Relaxed structures: Bi2Se2Te

In Bi2Se2Te, one Bi atom in 14 was replaced by Ge or Sn. All runs used one cell of 35 atoms, in which the atoms and the lattice relaxed.

Ge substituting for Bi in Bi2Se2Te (R-3m), 1 in 14, spin-polarized, relaxed in PBE+D3(BJ) (VASP):
{"group": "R3", "cell": {"a": 11.12, "c": 29.054}, "sites": [["Bi", "3a", 0, 0, 0.977], ["Bi", "9b", 0.0417, 0.2377, 0.6426], ["Bi", "9b", 0.049, 0.2416, 0.8321], ["Bi", "9b", 0.1414, 0.7134, 0.9778], ["Bi", "9b", 0.144, 0.7204, 0.1655], ["Ge", "3a", 0, 0, 0.1639], ["Se", "3a", 0, 0, 0.3638], ["Se", "3a", 0, 0, 0.7796], ["Se", "9b", 0.0473, 0.2386, 0.0296], ["Se", "9b", 0.0498, 0.2393, 0.4462], ["Se", "9b", 0.1396, 0.7092, 0.3634], ["Se", "9b", 0.1595, 0.7106, 0.7828], ["Te", "3a", 0, 0, 0.5703], ["Te", "9b", 0.0463, 0.2315, 0.2373], ["Te", "9b", 0.1439, 0.7167, 0.5713]]}

Sn substituting for Bi in Bi2Se2Te (R-3m), 1 in 14, relaxed in PBE+D3(BJ) (VASP):
{"group": "R3", "cell": {"a": 11.167, "c": 29.035}, "sites": [["Bi", "3a", 0, 0, 0.0228], ["Bi", "9b", 0.0475, 0.8089, 0.6891], ["Bi", "9b", 0.0496, 0.8098, 0.5012], ["Bi", "9b", 0.1399, 0.4291, 0.0232], ["Bi", "9b", 0.1425, 0.4273, 0.8346], ["Se", "3a", 0, 0, 0.2207], ["Se", "3a", 0, 0, 0.6366], ["Se", "9b", 0.0446, 0.8076, 0.3032], ["Se", "9b", 0.0463, 0.8143, 0.8859], ["Se", "9b", 0.1425, 0.4283, 0.637], ["Se", "9b", 0.1431, 0.428, 0.2204], ["Sn", "3a", 0, 0, 0.8347], ["Te", "3a", 0, 0, 0.4288], ["Te", "9b", 0.0488, 0.8099, 0.0952], ["Te", "9b", 0.1449, 0.431, 0.429]]}
